Relaxed structures: InSe

Sheets with different numbers of (0001) layers were taken from layered InSe, stacked as in the bulk. Each sheet stands free in vacuum, and its atoms and in-plane lattice relaxed.

A sheet of InSe (R3m), 1 layer, relaxed in HSE06+D3 (VASP):
4
Lattice="4.0231 0 0 -2.0116 3.4841 0 0 0 18.4038" pbc="T T F"
Se 0 2.323 6.551
In 0 0 7.807
In 0 0 10.598
Se 0 2.323 11.854

A sheet of InSe (R3m), 1 layer, relaxed in rVV10 (our DFT code):
4
Lattice="4.0918 0 0 -2.0459 3.5436 0 0 0 18.4038" pbc="T T F"
Se 0 2.362 6.487
In 0 0 7.786
In 0 0 10.619
Se 0 2.362 11.918

A sheet of InSe (R3m), 2 layers, relaxed in HSE06+D3 (VASP):
8
Lattice="4.0242 0 0 -2.0121 3.485 0 0 0 26.7598" pbc="T T F"
Se 0 2.323 6.445
In 0 0 7.7
In 0 0 10.49
Se 0 2.323 11.74
Se 2.012 1.162 15.02
In 0 2.323 16.272
In 0 2.323 19.061
Se 2.012 1.162 20.316

A sheet of InSe (R3m), 2 layers, relaxed in rVV10 (our DFT code):
8
Lattice="4.1019 0 0 -2.0509 3.5523 0 0 0 26.7598" pbc="T T F"
Se 0 2.368 6.474
In 0 0 7.767
In 0 0 10.602
Se 0 2.368 11.894
Se 2.051 1.184 14.865
In 0 2.368 16.159
In 0 2.368 18.994
Se 2.051 1.184 20.287

A sheet of InSe (R3m), 3 layers, relaxed in HSE06+D3 (VASP):
12
Lattice="4.0286 0 0 -2.0143 3.4889 0 0 0 35.1158" pbc="T T F"
Se 0 2.326 6.38
In 0 0 7.632
In 0 0 10.422
Se 0 2.326 11.668
Se 2.014 1.163 14.918
In 0 2.326 16.165
In 0 2.326 18.953
Se 2.014 1.163 20.198
Se 0 0 23.448
In 2.014 1.163 24.695
In 2.014 1.163 27.485
Se 0 0 28.737

A sheet of InSe (R3m), 3 layers, relaxed in rVV10 (our DFT code):
12
Lattice="4.1085 0 0 -2.0542 3.558 0 0 0 35.1158" pbc="T T F"
Se 0 2.372 6.505
In 0 0 7.794
In 0 0 10.628
Se 0 2.372 11.916
Se 2.054 1.186 14.854
In 0 2.372 16.143
In 0 2.372 18.975
Se 2.054 1.186 20.261
Se 0 0 23.2
In 2.054 1.186 24.489
In 2.054 1.186 27.324
Se 0 0 28.612
